Relaxed structures: Ta5W

In Ta5W, every W atom was replaced by V or Mo. Each began in the structure of Ta5W, and the atoms and the lattice relaxed within its symmetry.

Ta5W (Cmmm), relaxed in rev-vdW-DF2 (VASP):
{"group": "Cmmm", "cell": {"a": 4.638, "b": 13.919, "c": 3.262}, "sites": [["Ta", "2a", 0, 0, 0], ["Ta", "4i", 0, 0.338, 0], ["Ta", "4j", 0, 0.1687, 0.5], ["W", "2c", 0, 0.5, 0.5]]}

Ta5V (Cmmm), relaxed in PBEsol (our DFT code):
{"group": "Cmmm", "cell": {"a": 4.592, "b": 13.677, "c": 3.238}, "sites": [["Ta", "2a", 0, 0, 0], ["Ta", "4i", 0, 0.3402, 0], ["Ta", "4j", 0, 0.1669, 0.5], ["V", "2c", 0, 0.5, 0.5]]}

Ta5V (Cmmm), relaxed in rev-vdW-DF2 (VASP):
{"group": "Cmmm", "cell": {"a": 4.62, "b": 13.748, "c": 3.256}, "sites": [["Ta", "2a", 0, 0, 0], ["Ta", "4i", 0, 0.3406, 0], ["Ta", "4j", 0, 0.1672, 0.5], ["V", "2c", 0, 0.5, 0.5]]}

Ta5Mo (Cmmm), relaxed in rev-vdW-DF2 (VASP):
{"group": "Cmmm", "cell": {"a": 4.642, "b": 13.899, "c": 3.256}, "sites": [["Mo", "2c", 0, 0.5, 0.5], ["Ta", "2a", 0, 0, 0], ["Ta", "4i", 0, 0.3394, 0], ["Ta", "4j", 0, 0.17, 0.5]]}
